Computed properties of Sr2TiZrO6 (P4/mcc)

Sr2TiZrO6 was modelled from Sr2HfZrO6 (I4/m; itself made from SrZrO3 by substitution) by rearranging the Zr and Hf atoms into a pattern of space group P4/mcc, then replacing Hf by Ti.

VASP relaxed the cell in PBEsol, with PBE PAW potentials (O, Ti_sv, Sr_sv, Zr_sv), a 520 eV cutoff, Gaussian smearing of 0.02 eV. That geometry also served for the hybrid B3LYP (our DFT code). A copy was also relaxed with local-orbital PBEsol+U (SIESTA; U = 3.5 eV on Ti 3d).

A machine-learned potential finds that this structure, once disturbed, distorts and gains at least 8 meV per atom.

data_Sr2TiZrO6
_symmetry_space_group_name_H-M 'P4/mcc'
_symmetry_Int_Tables_number 124
_cell_length_a 5.605
_cell_length_b 5.605
_cell_length_c 8.144
_cell_angle_alpha 90
_cell_angle_beta 90
_cell_angle_gamma 90
loop_
_atom_site_label
_atom_site_fract_x
_atom_site_fract_y
_atom_site_fract_z
O1 0.1951 0.2885 0
O2 0.5 0.5 0.25
O3 0 0 0.25
Sr1 0 0.5 0.25
Zr1 0.5 0.5 0
Ti1 0 0 0

At 0 K, PBEsol finds it unstable, with imaginary vibration at the zone centre (down to 258i cm⁻¹).

Property | Method and value
Band gap (eV) | PBEsol gives 2.61, B3LYP gives 4.35, PBEsol+U gives 2.88
Formation energy (eV/atom) | PBEsol gives −3.324
Volume per atom (Å³) | PBEsol gives 12.79, PBEsol+U gives 12.93
Harmonic-mean electron mass (m_e) | PBEsol+U gives 0.770

In PBEsol the gap is nearly direct in this ordered cell; the valence edge is mainly O p; the conduction edge is mainly Ti d and Zr d.

A sample of this composition has been made, with a cell that fits Pm-3m (Rendón-Angeles et al., 2026).

Computing times, on virtual CPUs of a shared Intel Xeon (Granite Rapids) server
Method | k-points | One run
PBEsol (VASP) | 4×4×3 | not given
PBEsol+U (SIESTA) | 4×4×3 | 3.1 min on 2 CPUs
B3LYP (our DFT code) | 2×2×1 | not given
One run is the wall time to compute the 20-atom cell from scratch, at fixed geometry with those k-points, plus any analysis of its bands, orbitals and charges, which differs between methods.